Relaxed structures: GeHfO4

One point defect at a time was put into GeHfO4: O vacancy (site 2 of 2); Ge-on-Hf antisite. The perfect cell has 36 atoms. Its lattice was held, and the atoms relaxed.

A neutral O vacancy (site 2 of 2) in GeHfO4 (P63mc), 36-atom cell, relaxed in r2SCAN:
{"group": "P31m", "cell": {"a": 10.36, "c": 9.75}, "sites": [["Ge", "1a", 0, 0, 0.6077], ["Ge", "2b", "1/3", "2/3", 0.5591], ["Ge", "3c", 0, 0.6732, 0.061], ["Hf", "1a", 0, 0, 0.9146], ["Hf", "2b", "1/3", "2/3", 0.9379], ["Hf", "3c", 0, 0.6765, 0.4402], ["O", "2b", "1/3", "2/3", 0.739], ["O", "3c", 0, 0.6901, 0.2382], ["O", "3c", 0, 0.826, 0.9799], ["O", "3c", 0, 0.8438, 0.5254], ["O", "6d", 0.1588, 0.6709, 0.0053], ["O", "6d", 0.1763, 0.6704, 0.4998]]}

A neutral O vacancy (site 2 of 2) in GeHfO4 (P63mc), 36-atom cell, relaxed in PBEsol:
{"group": "P31m", "cell": {"a": 10.37, "c": 9.763}, "sites": [["Ge", "1a", 0, 0, 0.608], ["Ge", "2b", "1/3", "2/3", 0.5592], ["Ge", "3c", 0, 0.6732, 0.0611], ["Hf", "1a", 0, 0, 0.914], ["Hf", "2b", "1/3", "2/3", 0.938], ["Hf", "3c", 0, 0.6764, 0.4402], ["O", "2b", "1/3", "2/3", 0.7398], ["O", "3c", 0, 0.6905, 0.2388], ["O", "3c", 0, 0.8265, 0.9791], ["O", "3c", 0, 0.8432, 0.5254], ["O", "6d", 0.1594, 0.671, 0.0052], ["O", "6d", 0.1758, 0.6704, 0.4997]]}

A neutral Ge-on-Hf antisite in GeHfO4 (P63mc), 36-atom cell, relaxed in r2SCAN:
{"group": "P31m", "cell": {"a": 10.36, "c": 9.75}, "sites": [["Ge", "1a", 0, 0, 0.5821], ["Ge", "1a", 0, 0, 0.9392], ["Ge", "2b", "1/3", "2/3", 0.5604], ["Ge", "3c", 0, 0.6812, 0.0573], ["Hf", "2b", "1/3", "2/3", 0.9388], ["Hf", "3c", 0, 0.672, 0.4367], ["O", "1a", 0, 0, 0.7608], ["O", "2b", "1/3", "2/3", 0.7398], ["O", "3c", 0, 0.684, 0.2367], ["O", "3c", 0, 0.8404, 0.9962], ["O", "3c", 0, 0.8422, 0.52], ["O", "6d", 0.1601, 0.6796, 0.0006], ["O", "6d", 0.1756, 0.6678, 0.4993]]}

A neutral Ge-on-Hf antisite in GeHfO4 (P63mc), 36-atom cell, relaxed in PBEsol:
{"group": "P31m", "cell": {"a": 10.37, "c": 9.763}, "sites": [["Ge", "1a", 0, 0, 0.5812], ["Ge", "1a", 0, 0, 0.9391], ["Ge", "2b", "1/3", "2/3", 0.5606], ["Ge", "3c", 0, 0.6805, 0.0576], ["Hf", "2b", "1/3", "2/3", 0.9388], ["Hf", "3c", 0, 0.6718, 0.4367], ["O", "1a", 0, 0, 0.7602], ["O", "2b", "1/3", "2/3", 0.7405], ["O", "3c", 0, 0.6834, 0.2374], ["O", "3c", 0, 0.8399, 0.9959], ["O", "3c", 0, 0.8417, 0.519], ["O", "6d", 0.1606, 0.679, 0.0007], ["O", "6d", 0.1751, 0.6677, 0.4993]]}
